Relaxed structures: LiYB4H16

One point defect at a time was put into LiYB4H16: H vacancy (site 1 of 3); B vacancy; H interstitial. The perfect cell has 44 atoms. Its lattice was held, and the atoms relaxed.

LiYB4H16 (P-42m), relaxed in r2SCAN+D3(BJ) (VASP):
{"group": "P-42m", "cell": {"a": 6.09, "c": 5.452}, "sites": [["B", "4n", 0.2505, 0.2505, 0.778], ["H", "4n", 0.1291, 0.1291, 0.671], ["H", "4n", 0.2334, 0.2334, 0.0037], ["H", "8o", 0.2116, 0.444, 0.7304], ["Li", "1a", 0, 0, 0], ["Y", "1d", 0.5, 0.5, 0]]}

A neutral H vacancy (site 1 of 3) in LiYB4H16 (P-42m), 44-atom cell, spin-polarized, relaxed in r2SCAN+D3(BJ) (VASP):
43
Lattice="-6.0895 0 -5.4522 0 6.0895 -5.4522 6.0895 0 -5.4522" pbc="T T T"
H -0.834 5.28 -14.506
H 0.917 5.37 -12.823
H 1.189 3.461 -12.262
B 1.617 4.61 -12.216
H -3.433 4.969 -12.186
H -1.202 4.553 -11.052
H 1.702 4.914 -11.016
H -1.326 1.538 -10.907
Y -3.003 3.12 -10.884
H 4.484 4.824 -10.865
Li 6.04 6.069 -10.907
B 1.509 1.536 -9.783
B -1.372 4.654 -9.828
H 1.19 2.716 -9.651
B 4.531 4.543 -9.658
H -2.527 5.04 -9.666
H 2.664 1.391 -9.384
H -1.265 3.516 -9.378
H 3.368 4.616 -9.265
H -0.577 5.401 -9.322
H 0.752 0.809 -9.205
H -0.679 0.892 -7.307
H -3.318 4.626 -7.187
H 0.732 5.28 -7.216
H -2.605 1.415 -7.103
H 4.612 2.576 -7.12
H 1.444 3.409 -7.043
H -1.165 2.777 -6.829
H 3.249 1.181 -6.67
B 4.449 1.451 -6.651
B -1.454 1.588 -6.711
B 1.499 4.569 -6.632
Li 0.092 0.046 -5.628
H -4.553 1.315 -5.55
H -1.468 1.351 -5.497
Y -3.032 3.052 -5.506
H 1.256 4.5 -5.415
H 1.156 1.81 -5.197
B 1.586 1.641 -4.062
H -1.187 3.374 -4.139
H 2.75 1.295 -4.001
H 0.831 1.446 -3.169
H -0.999 0.624 -1.781

A neutral H vacancy (site 1 of 3) in LiYB4H16 (P-42m), 44-atom cell, spin-polarized, relaxed in rev-vdW-DF2 (VASP):
43
Lattice="-6.1237 0 -5.488 0 6.1237 -5.488 6.1237 0 -5.488" pbc="T T T"
H -0.846 5.296 -14.603
H 0.92 5.394 -12.897
H 1.215 3.467 -12.361
B 1.625 4.631 -12.28
H -1.275 4.639 -11.157
H 1.677 4.913 -11.063
H -1.376 1.513 -10.968
Y -3.016 3.14 -10.962
H 4.55 4.796 -10.95
Li 6.077 6.103 -10.988
B 1.535 1.538 -9.851
B -1.393 4.69 -9.914
H 1.241 2.727 -9.66
B 4.547 4.554 -9.725
H -2.562 5.03 -9.686
H 4.884 3.369 -9.606
H 2.71 1.356 -9.5
H -1.229 3.531 -9.508
H 3.364 4.674 -9.37
H -0.598 5.452 -9.408
H 0.781 0.797 -9.268
H -0.694 0.915 -7.372
H 0.719 5.274 -7.269
H -3.327 4.676 -7.194
H -2.644 1.363 -7.08
H 4.68 2.602 -7.139
H 1.421 3.387 -7.055
H -1.247 2.814 -6.966
H 3.254 1.226 -6.761
B -1.473 1.612 -6.765
H 2.669 4.952 -6.832
B 4.47 1.464 -6.697
B 1.502 4.567 -6.68
Li 0.092 0.057 -5.687
H -4.613 1.363 -5.599
H -1.405 1.445 -5.531
Y -3.053 3.067 -5.544
H 1.293 4.538 -5.446
H 1.179 1.858 -5.174
H 2.812 1.357 -3.99
B 1.632 1.677 -4.042
H 0.885 1.443 -3.141
H -1.014 0.625 -1.795

A neutral B vacancy in LiYB4H16 (P-42m), 44-atom cell, spin-polarized, relaxed in r2SCAN+D3(BJ) (VASP):
43
Lattice="-6.0895 0 -5.4522 0 6.0895 -5.4522 6.0895 0 -5.4522" pbc="T T T"
H -0.82 5.309 -14.549
H 0.848 5.241 -12.819
H 2.717 4.653 -12.454
H 1.199 3.356 -12.249
B 1.537 4.53 -12.14
Li -0.188 5.931 -11.332
H -1.526 4.636 -11.085
H 1.374 1.412 -10.899
H -4.635 4.686 -10.858
H 1.47 4.799 -10.931
H -1.437 1.457 -10.846
Y 3.005 3.028 -10.833
Y -3.103 3.002 -10.721
B -1.46 4.663 -9.847
B 1.482 1.493 -9.667
B 4.526 4.561 -9.66
H -1.155 3.527 -9.503
H -2.594 4.917 -9.457
H -0.663 5.478 -9.456
H 2.663 1.252 -9.415
H 1.252 2.669 -9.385
H 3.348 4.827 -9.428
H 4.736 3.389 -9.349
H 0.743 0.744 -9.099
H -3.324 2.012 -8.794
H -3.907 2.587 -8.751
H -0.853 0.885 -7.364
H 0.599 5.069 -7.198
H 4.714 2.555 -7.07
H -1.511 2.736 -7.051
H 2.557 4.617 -7.074
H -2.729 1.174 -6.729
H 3.224 1.242 -6.736
B -1.568 1.568 -6.683
H 1.17 3.218 -6.692
B 4.439 1.455 -6.622
B 1.436 4.424 -6.623
H -1.247 1.564 -5.486
Li -0.065 6.048 -5.474
H -1.44 4.61 -5.438
H 1.62 1.09 -4.93
H 1.08 1.654 -4.85
H -1.035 0.575 -1.713

A neutral B vacancy in LiYB4H16 (P-42m), 44-atom cell, spin-polarized, relaxed in rev-vdW-DF2 (VASP):
43
Lattice="-6.1237 0 -5.488 0 6.1237 -5.488 6.1237 0 -5.488" pbc="T T T"
H -0.831 5.326 -14.636
H 0.86 5.265 -12.895
H 2.744 4.685 -12.52
H 1.224 3.363 -12.339
B 1.555 4.548 -12.212
Li -0.202 5.947 -11.415
H -1.551 4.649 -11.157
H 1.395 1.418 -10.969
H 1.476 4.807 -10.993
H -1.443 1.484 -10.918
Y 3.023 3.045 -10.902
H -4.651 4.701 -10.939
Y -3.12 3.019 -10.803
B -1.491 4.679 -9.909
B 1.5 1.51 -9.728
B 4.544 4.575 -9.721
H -1.183 3.535 -9.56
H 2.69 1.273 -9.467
H 1.262 2.696 -9.452
H 3.357 4.841 -9.483
H -2.637 4.933 -9.522
H -0.691 5.502 -9.513
H 4.757 3.393 -9.415
H 0.757 0.756 -9.152
H -3.346 2.033 -8.845
H -3.929 2.613 -8.805
H -0.863 0.895 -7.404
H 0.615 5.091 -7.257
H 4.757 2.589 -7.123
H -1.511 2.764 -7.081
H 2.591 4.645 -7.127
H -2.759 1.2 -6.788
H 3.249 1.27 -6.792
H 1.199 3.228 -6.753
B 4.473 1.484 -6.668
B -1.586 1.584 -6.721
B 1.462 4.443 -6.677
H -1.278 1.567 -5.512
H -1.457 4.633 -5.473
Li -0.057 6.077 -5.513
H 1.622 1.096 -4.967
H 1.074 1.668 -4.891
H -1.029 0.592 -1.721

A neutral H interstitial in LiYB4H16 (P-42m), 44-atom cell, spin-polarized, relaxed in r2SCAN+D3(BJ) (VASP):
45
Lattice="-6.0895 0 -5.4522 0 6.0895 -5.4522 6.0895 0 -5.4522" pbc="T T T"
H -0.748 5.233 -14.64
H 0.806 5.408 -12.716
H 1.24 3.48 -12.408
H 2.703 4.86 -12.416
B 1.524 4.646 -12.137
H -1.349 4.64 -11.023
H -4.61 4.721 -10.917
H 1.448 4.739 -10.907
B 1.502 1.572 -9.784
B 4.587 4.517 -9.784
B -1.447 4.564 -9.794
H 2.675 1.294 -9.548
H 1.309 2.755 -9.516
H 4.781 3.334 -9.516
H -1.235 3.385 -9.514
H -2.614 4.849 -9.528
H 3.414 4.795 -9.548
H 0.748 0.856 -9.188
H -0.687 5.28 -9.211
H -3.045 3.045 -8.24
H -0.806 0.681 -7.264
H 0.849 5.346 -7.285
H -2.703 1.23 -6.964
H 3.338 1.305 -6.966
H -1.24 2.609 -6.955
H 2.751 4.784 -6.966
H 4.798 2.672 -6.933
H 1.291 3.417 -6.933
B -1.524 1.443 -6.685
B 4.521 1.499 -6.695
B 1.569 4.59 -6.695
H 1.349 1.45 -5.571
H -4.723 1.478 -5.56
Y -3.045 3.045 -5.576
H -1.367 4.612 -5.56
Li 0 0 -5.501
H -1.448 1.35 -5.455
H 4.61 1.369 -5.465
Y 3.045 3.045 -5.458
B 1.447 1.525 -4.342
H 2.614 1.24 -4.076
H 1.235 2.704 -4.062
H 0.687 0.809 -3.759
H -0.849 0.744 -1.833
Li 0 0 -0.046

A neutral H interstitial in LiYB4H16 (P-42m), 44-atom cell, spin-polarized, relaxed in rev-vdW-DF2 (VASP):
45
Lattice="-6.1237 0 -5.488 0 6.1237 -5.488 6.1237 0 -5.488" pbc="T T T"
H -0.772 5.25 -14.754
H 0.81 5.44 -12.823
H 1.243 3.497 -12.514
H 2.719 4.891 -12.519
B 1.531 4.672 -12.238
H -1.364 4.668 -11.075
H -4.631 4.735 -10.963
H 1.457 4.76 -10.999
Y -3.062 3.062 -10.931
B 1.529 1.595 -9.873
B 4.595 4.529 -9.873
B -1.453 4.593 -9.836
H 2.712 1.317 -9.638
H 1.333 2.788 -9.606
H 4.791 3.336 -9.606
H -1.234 3.405 -9.555
H 3.411 4.806 -9.638
H -2.629 4.879 -9.561
H 0.772 0.874 -9.266
H -0.687 5.315 -9.25
H -3.062 3.062 -8.292
H -0.81 0.684 -7.335
H 0.871 5.353 -7.318
H -2.719 1.232 -7.031
H 3.337 1.331 -6.981
H -1.243 2.626 -7.025
H 2.786 4.793 -6.981
H 4.807 2.712 -6.95
H 1.317 3.412 -6.95
B -1.531 1.451 -6.75
B 4.53 1.528 -6.714
B 1.593 4.595 -6.714
Y -3.062 3.062 -5.657
H -4.737 1.494 -5.623
H 1.364 1.456 -5.587
H -1.387 4.63 -5.623
Li 0 0 -5.547
H -1.457 1.363 -5.511
H 4.631 1.389 -5.475
B 1.453 1.531 -4.348
H 2.629 1.245 -4.073
H 1.234 2.719 -4.067
H 0.687 0.809 -3.762
H -0.871 0.771 -1.83
Li 0 0 -0.06
